Crystal record: Al4Pb (P-3m1)

Al4Pb was built from In4Bi (P-3m1) by replacing Bi by Pb, then replacing In by Al.

PBEsol: plane-wave DFT (VASP), gave the structure
HSE06: hybrid DFT (VASP), at the PBEsol geometry
MACE-MPA-0: machine-learned potential, relaxed for itself

Computing times, on virtual CPUs of a shared Intel Xeon server
Method | k-points | One run
PBEsol (VASP) | 13×13×3 | 26 s on 1 CPU
r2SCAN (VASP) | 13×13×3 | 78 s on 1 CPU
r2SCAN-L (VASP) | 13×13×3 | 2.1 min on 1 CPU
HSE06 (VASP) | 14×14×4 | 6.3 min on 16 CPUs
MACE-MPA-0 | n/a | under 1 s on 1 CPU
One run is the wall time to compute the 5-atom cell from scratch, at fixed geometry with those k-points, plus any analysis of its bands, orbitals and charges, which differs between methods. HSE06 (VASP) takes its exact exchange from every second k-point along each axis.

A machine-learned potential finds that this structure, once disturbed, distorts and gains at least 145 meV per atom. PBEsol: This metal's shear constants change too much with the k-mesh or smearing to give. HSE06 tends to make a metal's bands too wide and its moments too large, so a GGA is often nearer to measurement. The density of states is a broadened average over interpolated bands, and can be 20% or more from the value at the Fermi level itself.

The crystal is trigonal (P-3m1). Its primitive cell in POSCAR format:
Al4Pb
1.0
0 1.5433 -2.6731
0 1.5433 2.6731
12.0834 0 0
Al Pb
4 1
Direct
0.3333 0.6667 0.2277
0.6667 0.3333 0.7723
0.3333 0.6667 0.5906
0.6667 0.3333 0.4094
0 0 0

Property | Method and value
Formation energy (eV/atom) | PBEsol gives 0.197, MACE-MPA-0 gives 0.212
Volume per atom (Å³) | PBEsol gives 19.94, MACE-MPA-0 gives 20.55
Bulk modulus (GPa) | PBEsol gives 62
Density of states at E_F (states/eV per atom) | PBEsol gives 0.45, HSE06 gives 0.35
Highest phonon at Γ (cm⁻¹) | PBEsol gives 309, MACE-MPA-0 gives 210

It has no band gap in PBEsol, and the states at the Fermi level are mainly Al p and Al s. It has none in HSE06 either. RPA@r2SCAN in the program VASP has no result, as it didn't converge within the allowed steps.

At 0 K, PBEsol finds no imaginary vibration at the zone centre, though r2SCAN in the program VASP finds a vibration that is very soft or unstable. In PBEsol it is unstable against its elements.